Relaxed structures: Pd9Sn2Bi

One point defect at a time was put into Pd9Sn2Bi: Sn-on-Pd antisite (site 3 of 4); Sn vacancy. The perfect cell has 24 atoms. Its lattice was held, and the atoms relaxed.

Pd9Sn2Bi (P4/mmm), relaxed in PBEsol (our DFT code):
{"group": "P4/mmm", "cell": {"a": 4.008, "c": 11.986}, "sites": [["Bi", "1c", 0.5, 0.5, 0], ["Pd", "1a", 0, 0, 0], ["Pd", "2e", 0, 0.5, 0.5], ["Pd", "2g", 0, 0, 0.3353], ["Pd", "4i", 0, 0.5, 0.1729], ["Sn", "2h", 0.5, 0.5, 0.3373]]}

Pd9Sn2Bi (P4/mmm), relaxed in optB86b-vdW (VASP):
{"group": "P4/mmm", "cell": {"a": 4.04, "c": 12.08}, "sites": [["Bi", "1c", 0.5, 0.5, 0], ["Pd", "1a", 0, 0, 0], ["Pd", "2e", 0, 0.5, 0.5], ["Pd", "2g", 0, 0, 0.3356], ["Pd", "4i", 0, 0.5, 0.1736], ["Sn", "2h", 0.5, 0.5, 0.3374]]}

Pd9Sn2Bi (P4/mmm), relaxed in r2SCAN+SOC (our DFT code):
{"group": "P4/mmm", "cell": {"a": 4.038, "c": 12.09}, "sites": [["Bi", "1c", 0.5, 0.5, 0], ["Pd", "1a", 0, 0, 0], ["Pd", "2e", 0, 0.5, 0.5], ["Pd", "2g", 0, 0, 0.3357], ["Pd", "4i", 0, 0.5, 0.1739], ["Sn", "2h", 0.5, 0.5, 0.3374]]}

A neutral Sn-on-Pd antisite (site 3 of 4) in Pd9Sn2Bi (P4/mmm), 24-atom cell, relaxed in r2SCAN (our DFT code):
{"group": "I4mm", "cell": {"a": 5.712, "c": 24.156}, "sites": [["Bi", "4b", 0, 0.5, 0.4992], ["Pd", "2a", 0, 0, 0.3323], ["Pd", "2a", 0, 0, 0.499], ["Pd", "2a", 0, 0, 0.6683], ["Pd", "2a", 0, 0, 0.8322], ["Pd", "2a", 0, 0, 0.9988], ["Pd", "8c", 0.2491, 0.2491, 0.0876], ["Pd", "8c", 0.2497, 0.2497, 0.9126], ["Pd", "8c", 0.2498, 0.2498, 0.7499], ["Sn", "2a", 0, 0, 0.1694], ["Sn", "4b", 0, 0.5, 0.1681], ["Sn", "4b", 0, 0.5, 0.3323]]}

A neutral Sn-on-Pd antisite (site 3 of 4) in Pd9Sn2Bi (P4/mmm), 24-atom cell, relaxed in PBEsol (our DFT code):
{"group": "I4mm", "cell": {"a": 5.668, "c": 23.972}, "sites": [["Bi", "4b", 0, 0.5, 0.4992], ["Pd", "2a", 0, 0, 0.3324], ["Pd", "2a", 0, 0, 0.4986], ["Pd", "2a", 0, 0, 0.6682], ["Pd", "2a", 0, 0, 0.8326], ["Pd", "2a", 0, 0, 0.999], ["Pd", "8c", 0.2494, 0.2494, 0.75], ["Pd", "8c", 0.2497, 0.2497, 0.0871], ["Pd", "8c", 0.2498, 0.2498, 0.913], ["Sn", "2a", 0, 0, 0.1693], ["Sn", "4b", 0, 0.5, 0.1681], ["Sn", "4b", 0, 0.5, 0.3324]]}

A neutral Sn-on-Pd antisite (site 3 of 4) in Pd9Sn2Bi (P4/mmm), 24-atom cell, relaxed in r2SCAN+SOC (our DFT code):
{"group": "I4mm", "cell": {"a": 5.71, "c": 24.18}, "sites": [["Bi", "4b", 0, 0.5, 0.4992], ["Pd", "2a", 0, 0, 0.3322], ["Pd", "2a", 0, 0, 0.499], ["Pd", "2a", 0, 0, 0.6686], ["Pd", "2a", 0, 0, 0.8319], ["Pd", "2a", 0, 0, 0.9987], ["Pd", "8c", 0.249, 0.249, 0.088], ["Pd", "8c", 0.2497, 0.2497, 0.9123], ["Pd", "8c", 0.25, 0.25, 0.7498], ["Sn", "2a", 0, 0, 0.1696], ["Sn", "4b", 0, 0.5, 0.168], ["Sn", "4b", 0, 0.5, 0.3325]]}

A neutral Sn vacancy in Pd9Sn2Bi (P4/mmm), 24-atom cell, relaxed in r2SCAN (our DFT code):
{"group": "I4mm", "cell": {"a": 5.712, "c": 24.156}, "sites": [["Bi", "2a", 0, 0, 0.004], ["Bi", "2a", 0, 0, 0.5021], ["Pd", "4b", 0, 0.5, 0.1679], ["Pd", "4b", 0, 0.5, 0.3317], ["Pd", "4b", 0, 0.5, 0.4998], ["Pd", "8c", 0.2492, 0.2492, 0.2488], ["Pd", "8c", 0.2494, 0.2494, 0.9131], ["Pd", "8c", 0.2498, 0.2498, 0.088], ["Sn", "2a", 0, 0, 0.3288], ["Sn", "2a", 0, 0, 0.6695], ["Sn", "2a", 0, 0, 0.8283]]}

A neutral Sn vacancy in Pd9Sn2Bi (P4/mmm), 24-atom cell, relaxed in PBEsol (our DFT code):
{"group": "I4mm", "cell": {"a": 5.668, "c": 23.972}, "sites": [["Bi", "2a", 0, 0, 0.0035], ["Bi", "2a", 0, 0, 0.5025], ["Pd", "4b", 0, 0.5, 0.1678], ["Pd", "4b", 0, 0.5, 0.3317], ["Pd", "4b", 0, 0.5, 0.4999], ["Pd", "8c", 0.2481, 0.2481, 0.2482], ["Pd", "8c", 0.2484, 0.2484, 0.0884], ["Pd", "8c", 0.2495, 0.2495, 0.9134], ["Sn", "2a", 0, 0, 0.3289], ["Sn", "2a", 0, 0, 0.6692], ["Sn", "2a", 0, 0, 0.8282]]}

A neutral Sn vacancy in Pd9Sn2Bi (P4/mmm), 24-atom cell, relaxed in optB86b-vdW (VASP):
{"group": "I4mm", "cell": {"a": 5.714, "c": 24.16}, "sites": [["Bi", "2a", 0, 0, 0.0035], ["Bi", "2a", 0, 0, 0.5026], ["Pd", "4b", 0, 0.5, 0.168], ["Pd", "4b", 0, 0.5, 0.3316], ["Pd", "4b", 0, 0.5, 0.4999], ["Pd", "8c", 0.2481, 0.2481, 0.2483], ["Pd", "8c", 0.2484, 0.2484, 0.0886], ["Pd", "8c", 0.2495, 0.2495, 0.9132], ["Sn", "2a", 0, 0, 0.3288], ["Sn", "2a", 0, 0, 0.6693], ["Sn", "2a", 0, 0, 0.8281]]}

A neutral Sn vacancy in Pd9Sn2Bi (P4/mmm), 24-atom cell, relaxed in r2SCAN+SOC (our DFT code):
{"group": "I4mm", "cell": {"a": 5.71, "c": 24.18}, "sites": [["Bi", "2a", 0, 0, 0.0044], ["Bi", "2a", 0, 0, 0.502], ["Pd", "4b", 0, 0.5, 0.168], ["Pd", "4b", 0, 0.5, 0.3316], ["Pd", "4b", 0, 0.5, 0.4996], ["Pd", "8c", 0.2491, 0.2491, 0.2488], ["Pd", "8c", 0.2493, 0.2493, 0.9129], ["Pd", "8c", 0.2498, 0.2498, 0.0882], ["Sn", "2a", 0, 0, 0.3289], ["Sn", "2a", 0, 0, 0.6695], ["Sn", "2a", 0, 0, 0.8284]]}
